Computed properties of TiCuAl (Immm)

TiCuAl was modelled from TiAuAl (Immm) by replacing Au by Cu.

How was it computed?
We optimised the atoms and lattice with plane-wave r2SCAN in our DFT code, keeping the symmetry. For comparison we relaxed it with PBEsol (our DFT code).

Computing times, on virtual CPUs of a shared AMD EPYC server
Method | k-points | One run
r2SCAN (our DFT code) | 10×10×10 | 70 s on 1 CPU
PBEsol (our DFT code) | 10×10×10 | 42 s on 1 CPU
SCAN (GPAW) | 10×10×10 | not given
HSE06 (our DFT code) | 8×8×8 | 41 s on 6 CPUs
One run is the wall time to compute the 6-atom cell from scratch, at fixed geometry with those k-points, plus any analysis of its bands, orbitals and charges, which differs between methods.

The plasma energy is the unscreened one, from the bands' slopes on the Fermi surface, which was sampled on a fine grid of its own, and not on the k-mesh. It is not the plasmon's energy, which is shifted by transitions between bands. Among metals that have been measured, Drude fits to optical data mostly come within 10% of such values for simple and noble metals. They are up to about 40% lower for transition metals and their compounds, and lower still for strongly correlated ones. The mean over directions is a root mean square. The product ρλ of resistivity and mean free path follows from the Fermi surface alone, which was sampled on a fine grid of its own, and not on the k-mesh. It assumes one mean free path λ for all electrons, and gives neither ρ nor λ by itself. The smaller it is, the less resistivity a thin film's or wire's surfaces add. As a guide to real films it is rough: among metals that have been measured, fits to resistivity against thickness match it for some, and are larger for most, at times tenfold. The mean over directions is a harmonic one.

Where are the atoms?
Orthorhombic, Immm (No. 71), with a = 4.175 Å, b = 5.593 Å, c = 7.474 Å
Al 4j (1/2, 0, 0.173)
Ti 4g (0, 0.253, 0)
Cu 4i (0, 0, 0.338)

What is known of its stability?
At 0 K, PBEsol finds it unstable, with imaginary vibration at the zone centre (down to 31i cm⁻¹).

What does the calculation predict?
Property | Method and value
Formation energy (eV/atom) | r2SCAN gives −0.304, PBEsol gives −0.287
Volume per atom (Å³) | r2SCAN gives 14.54, PBEsol gives 14.31
Drude plasma energy (mean over directions), in eV | r2SCAN gives 4.03, PBEsol gives 3.94
Resistivity times mean free path, ρλ (mean over directions), in 10⁻¹⁶ Ω m² | r2SCAN gives 10.2, PBEsol gives 10.1

It has no band gap in r2SCAN, and the states at the Fermi level are mainly Ti d. It has none in HSE06 either.